Computed properties of NaCa3Ta2O9 (P-3m1)

This crystal was derived from NaBa3Ta2O9 (P-3m1) by replacing Ba by Ca.

Method
The geometry is from r2SCAN (500 eV cutoff) under symmetry constraints. Values from the hybrid HSE06 and PBEsol follow a separate relaxation.

Computing times, on virtual CPUs of a shared AMD EPYC server
Method | k-points | One run
r2SCAN | 7×7×5 | 60 s on 1 CPU
PBEsol | 7×7×5 | 28 s on 1 CPU
r2SCAN (second run) | 7×7×5 | 37 s on 1 CPU
HSE06 | 7×7×5 | 44 s on 8 CPUs
One run is the wall time to compute the 15-atom cell from scratch, at fixed geometry with those k-points, plus any analysis of its bands, orbitals and charges, which differs between methods.

A machine-learned potential finds that this structure, once disturbed, distorts and gains at least 142 meV per atom. HSE06 tends to make a metal's bands too wide and its moments too large, so a GGA is often nearer to measurement. The density of states is a broadened average over interpolated bands, and can be 20% or more from the value at the Fermi level itself.

Structure
The crystal is trigonal (P-3m1). Its primitive cell in extended XYZ format, in Å:
15
Lattice="5.6729 0 0 -2.8364 4.9129 0 0 0 7.0526" pbc="T T T"
O 2.836 0 3.526
O -1.418 2.456 3.526
O 1.418 2.456 3.526
O -1.353 4.056 5.805
O 4.189 0.857 1.248
O 0 1.713 5.805
O 2.836 3.2 1.248
O 1.353 4.056 5.805
O 1.484 0.857 1.248
Na 0 0 0
Ca 0 0 3.526
Ca 0 3.275 0.892
Ca 2.836 1.638 6.16
Ta 0 3.275 4.718
Ta 2.836 1.638 2.334

Properties
Formation energy (eV/atom): r2SCAN gives −2.808, HSE06 gives −2.583, PBEsol gives −2.622
Volume per atom (Å³): r2SCAN gives 13.10, HSE06 gives 13.16, PBEsol gives 13.06
Density of states within 0.4 eV of E_F (states/eV per atom): r2SCAN gives 0.51, HSE06 gives 0.39, PBEsol gives 0.53
Highest phonon at Γ (cm⁻¹): PBEsol gives 882

It has no band gap in r2SCAN, and the states at the Fermi level are mainly O p. It has none in HSE06 either.

Stability
At 0 K, PBEsol finds it unstable, with imaginary vibration at the zone centre (down to 198i cm⁻¹).